Relaxed structures: MgCdSTe

In MgCdSTe, every Mg atom was replaced by Hg or Pb. Each began in the structure of MgCdSTe, and the atoms and the lattice relaxed within its symmetry.

MgCdSTe (P3m1), relaxed in r2SCAN (our DFT code):
{"group": "P3m1", "cell": {"a": 4.359, "c": 7.074}, "sites": [["Cd", "1a", 0, 0, 0.4757], ["Mg", "1c", "2/3", "1/3", 0.0273], ["S", "1c", "2/3", "1/3", 0.3719], ["Te", "1a", 0, 0, 0.8751]]}

MgCdSTe (P3m1), relaxed in PBEsol+D3(BJ) (GPAW):
{"group": "P3m1", "cell": {"a": 4.262, "c": 6.973}, "sites": [["Cd", "1b", "1/3", "2/3", 0.5249], ["Mg", "1a", 0, 0, 0.971], ["S", "1a", 0, 0, 0.6252], ["Te", "1b", "1/3", "2/3", 0.1289]]}

MgCdSTe (P3m1), relaxed in vdW-DF3-opt2 (Quantum ESPRESSO):
{"group": "P3m1", "cell": {"a": 4.355, "c": 7.095}, "sites": [["Cd", "1b", "1/3", "2/3", 0.5235], ["Mg", "1a", 0, 0, 0.9726], ["S", "1a", 0, 0, 0.6286], ["Te", "1b", "1/3", "2/3", 0.1253]]}

HgCdSTe (P3m1), relaxed in r2SCAN (our DFT code):
{"group": "P3m1", "cell": {"a": 4.4, "c": 7.232}, "sites": [["Cd", "1a", 0, 0, 0.473], ["Hg", "1c", "2/3", "1/3", 0.027], ["S", "1c", "2/3", "1/3", 0.3818], ["Te", "1a", 0, 0, 0.8682]]}

HgCdSTe (P3m1), relaxed in PBEsol+D3(BJ) (GPAW):
{"group": "P3m1", "cell": {"a": 4.302, "c": 7.094}, "sites": [["Cd", "1b", "1/3", "2/3", 0.5271], ["Hg", "1a", 0, 0, 0.9716], ["S", "1a", 0, 0, 0.6167], ["Te", "1b", "1/3", "2/3", 0.1346]]}

HgCdSTe (P3m1), relaxed in vdW-DF3-opt2 (Quantum ESPRESSO):
{"group": "P3m1", "cell": {"a": 4.402, "c": 7.276}, "sites": [["Cd", "1b", "1/3", "2/3", 0.5265], ["Hg", "1a", 0, 0, 0.9713], ["S", "1a", 0, 0, 0.6183], ["Te", "1b", "1/3", "2/3", 0.134]]}

PbCdSTe (P3m1), unstable to distortion according to a learned potential, relaxed in r2SCAN (our DFT code):
{"group": "P3m1", "cell": {"a": 4.265, "c": 8.703}, "sites": [["Cd", "1b", "1/3", "2/3", 0.5176], ["Pb", "1a", 0, 0, 0.9728], ["S", "1a", 0, 0, 0.5878], ["Te", "1b", "1/3", "2/3", 0.1718]]}

PbCdSTe (P3m1), unstable to distortion according to a learned potential, relaxed in PBEsol+D3(BJ) (GPAW):
{"group": "P3m1", "cell": {"a": 4.165, "c": 8.454}, "sites": [["Cd", "1b", "1/3", "2/3", 0.5156], ["Pb", "1a", 0, 0, 0.9678], ["S", "1a", 0, 0, 0.5912], ["Te", "1b", "1/3", "2/3", 0.1755]]}

PbCdSTe (P3m1), unstable to distortion according to a learned potential, relaxed in vdW-DF3-opt2 (Quantum ESPRESSO):
{"group": "P3m1", "cell": {"a": 4.26, "c": 8.608}, "sites": [["Cd", "1a", 0, 0, 0.4832], ["Pb", "1c", "2/3", "1/3", 0.0317], ["S", "1c", "2/3", "1/3", 0.4069], ["Te", "1a", 0, 0, 0.8282]]}
